Relaxed structures: Pt2CuS4

In Pt2CuS4, one S atom in 24 (next to 2 Cu and 2 Pt) was replaced by Te or I. All runs used one cell of 42 atoms, in which the atoms and the lattice relaxed.

Pt2CuS4 (P-1), relaxed in r2SCAN:
{"group": "P-1", "cell": {"a": 6.228, "b": 6.395, "c": 6.937, "alpha": 90.0, "beta": 89.99, "gamma": 64.99}, "sites": [["Cu", "2i", 0.1601, 0.6428, 0], ["Pt", "1b", 0, 0, 0.5], ["Pt", "1h", 0.5, 0.5, 0.5], ["Pt", "2i", 0.5, 0, 0.7517], ["S", "2i", 0.2386, 0.2186, 0.5], ["S", "2i", 0.2476, 0.2448, 0], ["S", "2i", 0.2823, 0.7692, 0.7323], ["S", "2i", 0.2823, 0.7692, 0.2678]]}

Pt2CuS4 (started in P-1), relaxed in PBEsol (doubtful: it relaxed to a cell whose proportions differ from the given one's by over 8%):
{"group": "P2/m", "cell": {"a": 6.184, "b": 6.901, "c": 6.298, "beta": 114.74}, "sites": [["Cu", "2m", 0.1589, 0, 0.3554], ["Pt", "1b", 0, 0.5, 0], ["Pt", "1h", 0.5, 0.5, 0.5], ["Pt", "2j", 0.5, 0.2473, 0], ["S", "2m", 0.2473, 0, 0.7532], ["S", "2n", 0.2427, 0.5, 0.7768], ["S", "4o", 0.2803, 0.2672, 0.2301]]}

Pt2CuS4 (P-1), relaxed in HSE06:
{"group": "P-1", "cell": {"a": 6.215, "b": 6.473, "c": 6.945, "alpha": 90.01, "beta": 90.01, "gamma": 115.61}, "sites": [["Cu", "2i", 0.1629, 0.3567, 0], ["Pt", "1b", 0, 0, 0.5], ["Pt", "1h", 0.5, 0.5, 0.5], ["Pt", "2i", 0.5, 0, 0.75], ["S", "2i", 0.236, 0.789, 0.4999], ["S", "2i", 0.2516, 0.7611, 0.9999], ["S", "2i", 0.287, 0.2282, 0.2709], ["S", "2i", 0.2871, 0.2283, 0.7291]]}

Pt2CuS4 (P-1), relaxed in HSE12+SOC:
{"group": "P-1", "cell": {"a": 6.205, "b": 6.477, "c": 6.939, "alpha": 90.01, "beta": 90.01, "gamma": 115.61}, "sites": [["Cu", "2i", 0.1626, 0.3564, 0], ["Pt", "1b", 0, 0, 0.5], ["Pt", "1h", 0.5, 0.5, 0.5], ["Pt", "2i", 0.5, 0, 0.7497], ["S", "2i", 0.2353, 0.7895, 0.4999], ["S", "2i", 0.2529, 0.7624, 0.9999], ["S", "2i", 0.287, 0.228, 0.2713], ["S", "2i", 0.2872, 0.2281, 0.7287]]}

Te substituting for S (next to 2 Cu and 2 Pt) in Pt2CuS4 (P-1), 1 in 24, relaxed in r2SCAN:
42
Lattice="6.2531 6.9764 0.0077 2.7206 -6.9767 -5.8344 -3.5334 6.9768 -5.8423" pbc="T T T"
S 0.347 1.873 -10.352
S 3.359 3.489 -10.421
Cu 5.469 6.969 -9.874
Pt 0.949 -3.475 -8.734
Pt 0.946 3.464 -8.742
Cu 2.409 6.969 -8.089
Cu 2.693 0.005 -7.892
Te 4.869 6.981 -7.359
S 4.929 -0.004 -7.261
S -1.314 6.977 -7.254
S 7.834 1.875 -7.174
S 1.547 5.085 -7.189
S 1.55 8.862 -7.195
S 1.59 -1.881 -7.15
S 1.591 1.89 -7.144
S -1.421 3.499 -7.057
S 4.827 3.488 -7.056
Pt 2.736 -3.504 -5.833
Pt 5.84 -1.748 -5.848
Pt 5.848 1.721 -5.831
Pt -0.367 1.793 -5.755
Pt 2.738 3.513 -5.821
Pt 5.888 5.194 -5.754
Pt -0.398 5.254 -5.821
Pt -0.405 8.718 -5.844
Pt 2.732 10.456 -5.834
S 3.867 -1.894 -4.48
S 6.731 -0.021 -4.456
S 3.865 1.886 -4.479
S 6.947 3.4 -4.508
S 0.696 3.576 -4.506
S -2.384 5.085 -4.507
S 3.879 5.113 -4.464
S 3.87 8.867 -4.455
S 0.524 0.002 -4.382
S 0.508 6.996 -4.402
Cu 2.778 -0.003 -3.727
Cu 2.75 6.986 -3.741
Pt 4.483 3.499 -2.905
Cu -0.021 0.001 -2.066
S 2.08 3.478 -1.272
S 5.119 5.098 -1.338

Te substituting for S (next to 2 Cu and 2 Pt) in Pt2CuS4 (P-1), 1 in 24, relaxed in PBEsol (doubtful: it relaxed to a cell whose proportions differ from the given one's by over 8%):
42
Lattice="6.2093 6.9372 0.0297 2.6803 -6.937 -5.7527 -3.5291 6.9374 -5.7832" pbc="T T T"
S 3.266 3.468 -10.261
S 0.297 1.86 -10.23
Cu 5.385 6.93 -9.755
Pt 0.906 3.441 -8.631
Pt 7.117 3.485 -8.592
Cu 2.353 6.928 -7.985
Cu 2.639 0.007 -7.783
Te 4.805 6.943 -7.26
S 4.869 -0.002 -7.166
S -1.327 6.935 -7.18
S 1.561 -1.861 -7.053
S 7.762 1.864 -7.055
S 1.518 5.058 -7.093
S 1.521 8.807 -7.1
S 1.564 1.874 -7.046
S -1.403 3.471 -6.994
S 4.802 3.478 -6.973
Pt 2.696 -3.48 -5.754
Pt 5.778 -1.732 -5.758
Pt -0.416 5.23 -5.75
Pt -0.423 8.66 -5.774
Pt 2.693 10.391 -5.755
Pt 5.785 1.707 -5.742
Pt -0.378 1.775 -5.675
Pt 2.7 3.496 -5.742
Pt 5.833 5.174 -5.653
S -2.394 5.057 -4.468
S 3.819 -1.879 -4.414
S 6.662 -0.019 -4.37
S 3.815 1.873 -4.414
S 6.852 3.381 -4.405
S 0.645 3.557 -4.422
S 3.827 5.091 -4.398
S 3.82 8.811 -4.388
S 0.51 0.002 -4.307
S 0.486 6.956 -4.331
Cu 2.758 -0.002 -3.673
Cu 2.722 6.946 -3.691
Pt 4.44 3.48 -2.854
Cu -0.031 0.001 -2.026
S 2.092 3.457 -1.274
S 5.088 5.072 -1.299

Te substituting for S (next to 2 Cu and 2 Pt) in Pt2CuS4 (P-1), 1 in 24, relaxed in HSE06:
42
Lattice="6.2376 6.9904 -0.0454 2.7632 -6.9906 -5.8938 -3.4738 6.9897 -5.8469" pbc="T T T"
S 3.473 3.495 -10.553
S 0.472 1.897 -10.425
Cu 5.57 6.983 -9.969
Pt 1.022 3.473 -8.803
Pt 7.259 3.505 -8.842
Cu 2.453 6.984 -8.152
Cu 2.733 0.002 -7.943
Te 4.927 6.994 -7.43
S 4.989 -0.005 -7.311
S 7.84 1.9 -7.267
S -1.239 6.991 -7.251
S 1.611 -1.912 -7.19
S 1.611 1.917 -7.183
S 1.575 5.075 -7.228
S 1.579 8.901 -7.233
S 4.842 3.492 -7.103
S -1.392 3.507 -7.049
Pt 2.778 -3.514 -5.889
Pt 5.876 -1.762 -5.93
Pt 5.884 1.735 -5.915
Pt 2.781 3.519 -5.879
Pt -0.347 5.254 -5.853
Pt -0.351 8.745 -5.874
Pt 2.774 10.479 -5.891
Pt -0.321 1.809 -5.793
Pt 5.92 5.189 -5.845
S 3.932 -1.921 -4.557
S 6.749 -0.021 -4.566
S 3.93 1.912 -4.556
S 7 3.407 -4.636
S 0.765 3.581 -4.582
S 0.545 0.002 -4.453
S -2.304 5.073 -4.525
S 3.943 5.1 -4.542
S 0.536 7.008 -4.47
S 3.933 8.907 -4.534
Cu 2.816 -0.003 -3.788
Cu 2.795 6.998 -3.799
Pt 4.498 3.507 -2.962
Cu -0.025 0.002 -2.079
S 5.081 5.087 -1.373
S 2.054 3.486 -1.254

Te substituting for S (next to 2 Cu and 2 Pt) in Pt2CuS4 (P-1), 1 in 24, relaxed in HSE12+SOC:
42
Lattice="6.2281 6.9859 -0.0486 2.7621 -6.9861 -5.899 -3.4646 6.9845 -5.8477" pbc="T T T"
S 3.48 3.492 -10.563
S 0.48 1.898 -10.431
Cu 5.569 6.978 -9.977
Pt 7.253 3.502 -8.851
Pt 1.026 3.471 -8.808
Cu 2.457 6.979 -8.153
Cu 2.733 0.001 -7.943
Te 4.929 6.99 -7.433
S 4.99 -0.005 -7.31
S 7.831 1.9 -7.274
S 1.611 -1.915 -7.193
S 1.612 1.919 -7.186
S 1.576 5.069 -7.23
S -1.228 6.987 -7.246
S 1.581 8.898 -7.235
S -1.391 3.507 -7.05
S 4.833 3.488 -7.107
Pt 2.777 -3.512 -5.893
Pt 5.87 -1.763 -5.936
Pt 5.878 1.734 -5.921
Pt 2.78 3.517 -5.883
Pt -0.342 5.249 -5.856
Pt 5.914 5.182 -5.852
Pt -0.346 8.741 -5.876
Pt 2.774 10.472 -5.895
Pt -0.317 1.811 -5.797
S 3.929 -1.923 -4.563
S 6.738 -0.022 -4.578
S 3.928 1.914 -4.561
S 6.996 3.404 -4.647
S 0.771 3.578 -4.589
S 0.541 0.001 -4.465
S -2.296 5.067 -4.526
S 3.941 5.093 -4.548
S 0.534 7.003 -4.481
S 3.931 8.904 -4.541
Cu 2.809 -0.003 -3.8
Cu 2.793 6.993 -3.807
Pt 4.493 3.504 -2.965
Cu -0.023 0.001 -2.079
S 5.072 5.081 -1.375
S 2.046 3.484 -1.251

I substituting for S (next to 2 Cu and 2 Pt) in Pt2CuS4 (P-1), 1 in 24, relaxed in r2SCAN:
42
Lattice="6.2608 6.9693 0.0263 2.7073 -6.9704 -5.8523 -3.5504 6.9654 -5.8699" pbc="T T T"
S 0.321 1.868 -10.386
S 3.342 3.473 -10.441
Cu 5.404 6.952 -10.078
Pt 0.926 -3.464 -8.75
Pt 0.928 3.447 -8.759
Cu 2.234 6.954 -8.263
Cu 2.709 0.008 -7.922
I 4.804 6.975 -7.407
S 4.925 0.001 -7.265
S -1.323 6.959 -7.263
S 1.596 -1.872 -7.172
S 1.601 1.884 -7.159
S 7.833 1.883 -7.177
S 1.532 5.072 -7.213
S 1.538 8.843 -7.21
S -1.431 3.477 -7.079
S 4.819 3.502 -7.063
Pt 5.831 -1.759 -5.858
Pt -0.415 8.706 -5.859
Pt 2.728 -3.497 -5.843
Pt 5.842 1.737 -5.838
Pt 2.737 3.512 -5.826
Pt -0.405 5.234 -5.832
Pt 2.731 10.431 -5.836
Pt -0.355 1.794 -5.738
Pt 5.903 5.186 -5.726
S 3.864 -1.902 -4.476
S 6.712 -0.02 -4.485
S 3.859 1.891 -4.476
S 6.94 3.428 -4.513
S 0.688 3.546 -4.521
S -2.399 5.069 -4.53
S 0.538 0.001 -4.359
S 3.867 5.105 -4.444
S 0.506 6.98 -4.406
S 3.865 8.859 -4.43
Cu 2.793 -0.006 -3.71
Cu 2.737 6.981 -3.705
Pt 4.48 3.493 -2.891
Cu -0.018 -0.002 -2.057
S 2.075 3.473 -1.272
S 5.131 5.081 -1.32

I substituting for S (next to 2 Cu and 2 Pt) in Pt2CuS4 (P-1), 1 in 24, relaxed in PBEsol (doubtful: it relaxed to a cell whose proportions differ from the given one's by over 8%):
42
Lattice="6.2155 6.9289 0.0521 2.6633 -6.93 -5.7677 -3.5471 6.9232 -5.808" pbc="T T T"
S 0.266 1.85 -10.258
S 3.24 3.448 -10.271
Cu 5.317 6.907 -9.922
Pt 0.882 -3.443 -8.636
Pt 0.884 3.42 -8.643
Cu 2.18 6.91 -8.138
Cu 2.654 0.01 -7.8
I 4.734 6.938 -7.307
S 4.862 0.002 -7.164
S -1.339 6.915 -7.185
S 1.562 -1.855 -7.071
S 1.569 1.867 -7.053
S 7.755 1.869 -7.05
S 1.498 5.041 -7.113
S 1.504 8.787 -7.109
S -1.41 3.445 -7.019
S 4.791 3.495 -6.979
Pt 2.683 -3.475 -5.76
Pt 5.764 -1.745 -5.763
Pt -0.426 5.206 -5.758
Pt -0.436 8.644 -5.785
Pt 2.69 10.362 -5.752
Pt 5.774 1.724 -5.744
Pt -0.369 1.768 -5.66
Pt 2.696 3.495 -5.743
Pt 5.841 5.172 -5.626
S -2.41 5.037 -4.49
S 3.812 -1.889 -4.408
S 6.637 -0.019 -4.396
S 3.807 1.879 -4.408
S 6.837 3.406 -4.403
S 0.635 3.528 -4.431
S 3.816 5.084 -4.377
S 3.816 8.8 -4.36
S 0.523 -0.001 -4.283
S 0.483 6.937 -4.333
Cu 2.773 -0.005 -3.652
Cu 2.704 6.941 -3.658
Pt 4.436 3.476 -2.838
Cu -0.03 -0.003 -2.01
S 2.087 3.45 -1.275
S 5.098 5.053 -1.276
